Orthorhombic ZrTaMo2S8 from first principles

The starting structure is that of MoS2 (P6_3/mmc), with 1/4 of the Mo replaced by Zr and 1/4 of the Mo replaced by Ta in one ordered arrangement.

How was it computed?
VASP relaxed the cell in r2SCAN+rVV10, with PBE PAW potentials (S, Zr_sv, Mo_sv, Ta_pv), a 450 eV cutoff, Gaussian smearing of 0.1 eV. That geometry also served for the hybrid HSE06 (VASP). A copy was also relaxed with rev-vdW-DF2 (VASP).

Computing times, on virtual CPUs of a shared Intel Xeon server
Method | k-points | One run
r2SCAN+rVV10 (VASP) | 9×3×5 | 3.3 min on 8 CPUs
rev-vdW-DF2 (VASP) | 9×3×5 | 2 min on 8 CPUs
SCAN+rVV10 (VASP) | 9×3×5 | 5.3 min on 2 CPUs
HSE06 (VASP) | 10×4×6 | 2.2 h on 16 CPUs
One run is the wall time to compute the 12-atom cell from scratch, at fixed geometry with those k-points, plus any analysis of its bands, orbitals and charges, which differs between methods. HSE06 (VASP) takes its exact exchange from every second k-point along each axis.

The formation energy's elemental references include the S8 molecule. HSE06 tends to make a metal's bands too wide and its moments too large, so a GGA is often nearer to measurement. The density of states is a broadened average over interpolated bands, and can be 20% or more from the value at the Fermi level itself.

Where are the atoms?
Orthorhombic, Pmm2 (No. 25), with a = 3.301 Å, b = 12.267 Å, c = 5.769 Å
S 2g (0, 0.1231, 0.331), 2h (1/2, 0.3754, 0.182), 2h (1/2, 0.1255, 0.839), 2g (0, 0.3676, 0.652)
Zr 1d (1/2, 1/2, 0.818)
Mo 1b (0, 1/2, 0.337), 1c (1/2, 0, 0.166)
Ta 1a (0, 0, 0.672)

What does the calculation predict?
Formation energy (eV/atom): r2SCAN+rVV10 gives −1.178, rev-vdW-DF2 gives −1.129
Volume per atom (Å³): r2SCAN+rVV10 gives 19.47, rev-vdW-DF2 gives 19.17
Density of states within 0.4 eV of E_F (states/eV per atom): r2SCAN+rVV10 gives 0.47, HSE06 gives 0.27, rev-vdW-DF2 gives 0.54

It has no band gap in r2SCAN+rVV10, and the states at the Fermi level are mainly Mo d and S p. It has none in HSE06 either.